Relaxed structures: Na2CuAsS4

In Na2CuAsS4, every S atom was replaced by Se or Te. Each began in the structure of Na2CuAsS4, and the atoms and the lattice relaxed within its symmetry.

Na2CuAsS4 (I-42m), relaxed in r2SCAN (our DFT code):
{"group": "I-42m", "cell": {"a": 5.319, "c": 12.841}, "sites": [["As", "2b", 0, 0, 0.5], ["Cu", "2a", 0, 0, 0], ["Na", "4d", 0, 0.5, 0.25], ["S", "8i", 0.2393, 0.2393, 0.5987]]}

Na2CuAsS4 (I-42m), relaxed in WC (GPAW):
{"group": "I-42m", "cell": {"a": 5.279, "c": 12.954}, "sites": [["As", "2b", 0, 0, 0.5], ["Cu", "2a", 0, 0, 0], ["Na", "4d", 0, 0.5, 0.25], ["S", "8i", 0.2426, 0.2426, 0.5985]]}

Na2CuAsSe4 (I-42m), unstable to distortion according to a learned potential, relaxed in PBEsol (our DFT code):
{"group": "I-42m", "cell": {"a": 5.536, "c": 13.624}, "sites": [["As", "2b", 0, 0, 0.5], ["Cu", "2a", 0, 0, 0], ["Na", "4d", 0, 0.5, 0.25], ["Se", "8i", 0.2478, 0.2478, 0.6004]]}

Na2CuAsSe4 (I-42m), unstable to distortion according to a learned potential, relaxed in HISS (our DFT code):
{"group": "I-42m", "cell": {"a": 5.641, "c": 13.414}, "sites": [["As", "2b", 0, 0, 0.5], ["Cu", "2a", 0, 0, 0], ["Na", "4d", 0, 0.5, 0.25], ["Se", "8i", 0.2366, 0.2366, 0.6003]]}

Na2CuAsTe4 (I-42m), unstable to distortion according to a learned potential, relaxed in PBEsol (our DFT code):
{"group": "I-42m", "cell": {"a": 5.843, "c": 15.352}, "sites": [["As", "2b", 0, 0, 0.5], ["Cu", "2a", 0, 0, 0], ["Na", "4d", 0, 0.5, 0.25], ["Te", "8i", 0.2368, 0.2368, 0.1017]]}

Na2CuAsTe4 (I-42m), unstable to distortion according to a learned potential, relaxed in WC (GPAW):
{"group": "I-42m", "cell": {"a": 5.839, "c": 15.398}, "sites": [["As", "2b", 0, 0, 0.5], ["Cu", "2a", 0, 0, 0], ["Na", "4d", 0, 0.5, 0.25], ["Te", "8i", 0.2372, 0.2372, 0.1015]]}

Na2CuAsTe4 (I-42m), unstable to distortion according to a learned potential, relaxed in HISS (our DFT code):
{"group": "I-42m", "cell": {"a": 6.054, "c": 14.629}, "sites": [["As", "2b", 0, 0, 0.5], ["Cu", "2a", 0, 0, 0], ["Na", "4d", 0, 0.5, 0.25], ["Te", "8i", 0.2441, 0.2441, 0.6012]]}

Na2CuAsSe4 (I-42m), held on the lattice of Na2CuAsS4, relaxed in r2SCAN (our DFT code):
{"group": "I-42m", "cell": {"a": 5.32, "c": 12.84}, "sites": [["As", "2b", 0, 0, 0.5], ["Cu", "2a", 0, 0, 0], ["Na", "4d", 0, 0.5, 0.25], ["Se", "8i", 0.2473, 0.2473, 0.6056]]}

Na2CuAsSe4 (I-42m), held on the lattice of Na2CuAsS4, relaxed in PBEsol (our DFT code):
{"group": "I-42m", "cell": {"a": 5.264, "c": 12.909}, "sites": [["As", "2b", 0, 0, 0.5], ["Cu", "2a", 0, 0, 0], ["Na", "4d", 0, 0.5, 0.25], ["Se", "8i", 0.2499, 0.2499, 0.6056]]}

Na2CuAsSe4 (I-42m), held on the lattice of Na2CuAsS4, relaxed in HISS (our DFT code):
{"group": "I-42m", "cell": {"a": 5.365, "c": 12.732}, "sites": [["As", "2b", 0, 0, 0.5], ["Cu", "2a", 0, 0, 0], ["Na", "4d", 0, 0.5, 0.25], ["Se", "8i", 0.242, 0.242, 0.605]]}
